Trigonal HfTaFe4 from first principles

The starting structure is Materials Project mp-1224427.

Method
VASP relaxed the atoms and the lattice in PBE, with PBE PAW potentials (Fe_pv, Hf_pv, Ta_pv), a 520 eV cutoff, Gaussian smearing of 0.1 eV and 6×6×3 k-points along the computed cell's own vectors. The spins are collinear and spin–orbit coupling is left out, so no moment has an orbital part. An atom's moment is the part within a sphere round it, so the atoms' moments needn't add up to the cell's. In a test, such moments on V to Ni lay typically 0.2 to 0.4 μB from measured ordered moments. In a test, a search of spin orders like the one below ended with antiparallel spins for three in four known antiferromagnets, and with parallel ones for seven in eight ferromagnets.

Computing times, on virtual CPUs of a shared server
Method | k-points | Work | Runs | Total CPU time
PBE (VASP) | 6×6×3 | 1 cell of 12 atoms, relaxed | 7 | 13 h
A total includes any relaxation, mostly from another method's geometry, and further runs for band edges, spin states, other properties or references, whose cells and meshes can differ.

The PBE formation energy is against the pure elements, each relaxed by the same method, and has no fitted corrections. In a test on known compounds, such values lay typically 0.05 eV per atom from measured enthalpies, and over 0.18 in one case of ten. It doesn't show whether the crystal is stable against other compounds.

Structure
The crystal is trigonal (P-3m1). Its 12-atom cell in POSCAR format:
HfTaFe4
1.0
4.8649 0 0
-2.4324 4.2131 0
0 0 7.9481
Fe Hf Ta
8 2 2
Direct
0 0 0.5
0 0 0
0.6639 0.832 0.2454
0.168 0.832 0.2454
0.168 0.3361 0.2454
0.3361 0.168 0.7546
0.832 0.168 0.7546
0.832 0.6639 0.7546
0.6667 0.3333 0.4331
0.3333 0.6667 0.5669
0.3333 0.6667 0.942
0.6667 0.3333 0.058

Spin moments in μB, in the same order of atoms:
PBE: 1.66 1.44 1.65 1.65 1.65 1.65 1.65 1.65 −0.37 −0.37 −0.32 −0.32

Results
Property | Method and value
Net spin moment of the 12-atom cell | PBE gives 11.06 μB
Formation energy | PBE gives −0.260 eV/atom
Volume | PBE gives 13.58 Å³ per atom

In PBE the state given has antiparallel spins that don't cancel, and no gap or one of under 0.1 eV. Its spins started with sizes of 3 μB on Fe. The crystal was first relaxed from a start with parallel spins, and two other patterns of signs were then tried at that geometry. The first state is the one given. The nearest other had antiparallel spins that cancel, and lay 13 meV per atom of Fe above it. An order that wasn't tried may lie lower. The relaxation kept the symmetry of the atoms and their starting spins. Any distortions of under 0.02 Å were then averaged out.